Relaxed structures: FeS

Sheets with different numbers of (001) layers were taken from layered FeS, stacked as in the bulk. Each sheet stands free in vacuum, and its atoms and in-plane lattice relaxed.

FeS (P4/nmm), relaxed in PBE+D3(BJ) (GPAW):
{"group": "P4/nmm", "origin": 2, "cell": {"a": 3.578, "c": 4.864}, "sites": [["Fe", "2a", 0.25, 0.75, 0], ["S", "2c", 0.25, 0.25, 0.7483]]}

A sheet of FeS (P4/nmm), 1 layer, relaxed in PBE+D3(BJ) (GPAW):
4
Lattice="3.5734 0 0 0 3.5734 0 0 0 15.4287" pbc="T T F"
S 0 1.787 6.477
Fe 0 0 7.714
Fe 1.787 1.787 7.714
S 1.787 0 8.952

A sheet of FeS (P4/nmm), 2 layers, relaxed in PBE+D3(BJ) (GPAW) (doubtful):
8
Lattice="3.5733 0 0 0 3.5733 0 0 0 20.2799" pbc="T T F"
S 0 1.787 6.434
Fe 0 0 7.671
Fe 1.787 1.787 7.671
S 1.787 0 8.901
S 0 1.787 11.379
Fe 0 0 12.609
Fe 1.787 1.787 12.609
S 1.787 0 13.846

A sheet of FeS (P4/nmm), 3 layers, relaxed in PBE+D3(BJ) (GPAW) (doubtful):
12
Lattice="3.5737 0 0 0 3.5737 0 0 0 25.131" pbc="T T F"
S 0 1.787 6.407
Fe 0 0 7.644
Fe 1.787 1.787 7.644
S 1.787 0 8.874
S 0 1.787 11.336
Fe 0 0 12.566
Fe 1.787 1.787 12.566
S 1.787 0 13.795
S 0 1.787 16.257
Fe 0 0 17.487
Fe 1.787 1.787 17.487
S 1.787 0 18.724

A sheet of FeS (P4/nmm), 5 layers, relaxed in PBE+D3(BJ) (GPAW) (doubtful):
20
Lattice="3.5743 0 0 0 3.5743 0 0 0 34.8334" pbc="T T F"
S 0 1.787 6.363
Fe 0 0 7.599
Fe 1.787 1.787 7.599
S 1.787 0 8.828
S 0 1.787 11.291
Fe 0 0 12.52
Fe 1.787 1.787 12.52
S 1.787 0 13.748
S 0 1.787 16.189
Fe 0 0 17.417
Fe 1.787 1.787 17.417
S 1.787 0 18.645
S 0 1.787 21.086
Fe 0 0 22.314
Fe 1.787 1.787 22.314
S 1.787 0 23.542
S 0 1.787 26.005
Fe 0 0 27.234
Fe 1.787 1.787 27.234
S 1.787 0 28.471
